Relaxed structures: PdAu

In PdAu, every Pd atom was replaced by Cu, Ag or Pt. Each began in the structure of PdAu, and the atoms and the lattice relaxed within its symmetry.

PdAu (Pmma), relaxed in N12 (VASP):
{"group": "Pmma", "cell": {"a": 4.676, "b": 2.84, "c": 4.836}, "sites": [["Au", "2f", 0.25, 0.5, 0.3239], ["Pd", "2e", 0.25, 0, 0.8269]]}

PdAu (Pmma), relaxed in LDA (GPAW):
{"group": "Pmma", "cell": {"a": 4.641, "b": 2.795, "c": 4.79}, "sites": [["Au", "2f", 0.25, 0.5, 0.3251], ["Pd", "2e", 0.25, 0, 0.8295]]}

CuAu (Pmma), relaxed in N12 (VASP):
{"group": "Pmma", "cell": {"a": 4.51, "b": 2.806, "c": 4.585}, "sites": [["Au", "2f", 0.25, 0.5, 0.2935], ["Cu", "2e", 0.25, 0, 0.7998]]}

CuAu (Pmma), relaxed in LDA (GPAW):
{"group": "Pmma", "cell": {"a": 4.456, "b": 2.77, "c": 4.522}, "sites": [["Au", "2f", 0.25, 0.5, 0.2919], ["Cu", "2e", 0.25, 0, 0.7991]]}

AgAu (Pmma), relaxed in r2SCAN (VASP):
{"group": "Pmma", "cell": {"a": 4.804, "b": 2.871, "c": 5.06}, "sites": [["Ag", "2e", 0.25, 0, 0.8357], ["Au", "2f", 0.25, 0.5, 0.3344]]}

AgAu (Pmma), relaxed in N12 (VASP):
{"group": "Pmma", "cell": {"a": 4.769, "b": 2.867, "c": 5.029}, "sites": [["Ag", "2e", 0.25, 0, 0.835], ["Au", "2f", 0.25, 0.5, 0.3345]]}

PtAu (Pmma), unstable to distortion according to a learned potential, relaxed in r2SCAN (VASP):
{"group": "Pmma", "cell": {"a": 4.783, "b": 2.793, "c": 4.937}, "sites": [["Au", "2f", 0.25, 0.5, 0.3507], ["Pt", "2e", 0.25, 0, 0.8577]]}

PtAu (Pmma), unstable to distortion according to a learned potential, relaxed in PBEsol (VASP):
{"group": "Pmma", "cell": {"a": 4.731, "b": 2.775, "c": 4.882}, "sites": [["Au", "2f", 0.25, 0.5, 0.3458], ["Pt", "2e", 0.25, 0, 0.8517]]}

PtAu (Pmma), unstable to distortion according to a learned potential, relaxed in N12 (VASP):
{"group": "Pmma", "cell": {"a": 4.729, "b": 2.794, "c": 4.92}, "sites": [["Au", "2f", 0.25, 0.5, 0.3436], ["Pt", "2e", 0.25, 0, 0.8498]]}

PtAu (Pmma), unstable to distortion according to a learned potential, relaxed in LDA (GPAW):
{"group": "Pmma", "cell": {"a": 4.708, "b": 2.764, "c": 4.87}, "sites": [["Au", "2f", 0.25, 0.5, 0.3456], ["Pt", "2e", 0.25, 0, 0.8524]]}

AgAu (Pmma), held on the lattice of PdAu, relaxed in r2SCAN (VASP):
{"group": "Pmma", "cell": {"a": 4.714, "b": 2.847, "c": 4.852}, "sites": [["Ag", "2e", 0.25, 0, 0.832], ["Au", "2f", 0.25, 0.5, 0.3306]]}

AgAu (Pmma), held on the lattice of PdAu, relaxed in PBEsol (VASP):
{"group": "Pmma", "cell": {"a": 4.663, "b": 2.804, "c": 4.819}, "sites": [["Ag", "2e", 0.25, 0, 0.8335], ["Au", "2f", 0.25, 0.5, 0.3323]]}

AgAu (Pmma), held on the lattice of PdAu, relaxed in N12 (VASP):
{"group": "Pmma", "cell": {"a": 4.676, "b": 2.84, "c": 4.835}, "sites": [["Ag", "2e", 0.25, 0, 0.8314], ["Au", "2f", 0.25, 0.5, 0.3304]]}

AgAu (Pmma), held on the lattice of PdAu, relaxed in LDA (GPAW):
{"group": "Pmma", "cell": {"a": 4.641, "b": 2.794, "c": 4.79}, "sites": [["Ag", "2e", 0.25, 0, 0.8323], ["Au", "2f", 0.25, 0.5, 0.3301]]}
